Computed properties of Hg3ZnS3Te (Pm)

Hg3ZnS3Te was built from Cd3ZnS3Te (Pm; itself made from CdS by substitution) by replacing Cd by Mg, then replacing Mg by Hg.

The geometry is from r2SCAN (VASP, 450 eV cutoff) under symmetry constraints. Single-point runs followed with the hybrid HSE06 (VASP). Values from PBEsol (GPAW) follow a separate relaxation.

Computing times, on virtual CPUs of a shared Intel Xeon server
Method | k-points | One run
r2SCAN (VASP) | 4×7×4 | not given
PBEsol (GPAW) | 4×7×4 | 2.9 min on 2 CPUs
mBJ (VASP) | 4×7×4 | not given
TASK (VASP) | 4×7×4 | not given
PBE0 (VASP) | 2×4×2 | not given
HSE06 (VASP) | 2×4×2 | not given
One run is the wall time to compute the 8-atom cell from scratch, at fixed geometry with those k-points, plus any analysis of its bands, orbitals and charges, which differs between methods.

Spin-orbit coupling is left out of the properties listed below, though the crystal holds Hg and Te. The formation energy's elemental references include the S8 molecule. Optical values are for the mean permittivity over polarisations, from direct transitions, broadened by 0.1 eV or more, and lack excitons, local fields and phonons. They have a k-mesh of their own (8×14×8), which can leave them a few per cent off. For HSE06 they come from its own bands, often on a coarser mesh. The onset of absorption is not the band gap. In tests on known crystals, it was typically 23% too low in PBEsol and 8% too low in r2SCAN, but 9% too high with the hybrid HSE06. A review of the runs doubts the onset of strong absorption (10 per μm) from PBE0 (VASP), as the result may have an error that comes from the set-up or the analysis.

data_Hg3ZnS3Te
_symmetry_space_group_name_H-M 'Pm'
_symmetry_Int_Tables_number 6
_cell_length_a 6.897
_cell_length_b 4.241
_cell_length_c 7.273
_cell_angle_alpha 90
_cell_angle_beta 90.67
_cell_angle_gamma 90
loop_
_atom_site_label
_atom_site_fract_x
_atom_site_fract_y
_atom_site_fract_z
S1 0.1502 0 0.8371
S2 0.1157 0.5 0.3228
S3 0.6146 0 0.1531
Zn1 0.4866 0 0.8579
Hg1 0.0254 0.5 0.6656
Hg2 0.4909 0.5 0.3208
Hg3 0.989 0 0.1569
Te1 0.6197 0.5 0.6857

Property | Method and value
Band gap (eV) | r2SCAN gives 0.03, HSE06 gives 0.58, PBEsol gives 0.00
Formation energy (eV/atom) | r2SCAN gives −0.330, PBEsol gives −0.306
Volume per atom (Å³) | r2SCAN gives 26.59, PBEsol gives 25.99
Onset of strong absorption (10 per μm), in eV | r2SCAN gives 2.10, HSE06 gives 2.64

The r2SCAN gap is so narrow that the bands may be crossed or inverted. PBE0 typically makes a semiconductor's gap 0.5 eV too wide. The hybrid PBE0 in the program VASP disagrees on the band gap, giving 1.19 eV.

At 0 K, the machine-learned potential MACE-MPA-0 finds no imaginary vibration in a supercell of 32 atoms.